Trigonal MnGeCl6 from first principles

The starting structure is that of FeCl3 (R-3), with Fe replaced by equal parts of Mn and Ge in one ordered arrangement.

Method
The geometry is from rev-vdW-DF2 (VASP, 500 eV cutoff) under symmetry constraints.

Computing times, on virtual CPUs of a shared server
Method | k-points | One run
rev-vdW-DF2 (VASP) | 8×8×8 | 2.5 min on 16 CPUs
One run is the wall time to compute the 8-atom cell from scratch, at fixed geometry with those k-points, plus any analysis of its bands, orbitals and charges, which differs between methods.

The formation energy's elemental references include antiferromagnetic fcc Mn. The spins were started parallel, and another order may lie lower.

Structure
data_MnGeCl6
_symmetry_space_group_name_H-M 'R3'
_symmetry_Int_Tables_number 146
_cell_length_a 6.163
_cell_length_b 6.163
_cell_length_c 17.188
_cell_angle_alpha 90
_cell_angle_beta 90
_cell_angle_gamma 120
loop_
_atom_site_label
_atom_site_fract_x
_atom_site_fract_y
_atom_site_fract_z
Cl1 0.0197 0.6545 0.0792
Cl2 0.0037 0.3095 0.2545
Mn1 0 0 0.6651
Ge1 0 0 0.3337

Properties
Band gap (eV): rev-vdW-DF2 gives 0.75
Formation energy (eV/atom): rev-vdW-DF2 gives −1.009
Spin moment per atom (μB): rev-vdW-DF2 gives 0.62
Volume per atom (Å³): rev-vdW-DF2 gives 23.55

In rev-vdW-DF2 the valence edge is mainly Mn d and Cl p; the conduction edge is mainly Cl p and Ge s. Local-orbital LDA in the program GPAW disagrees on the band gap, giving 0.48 eV.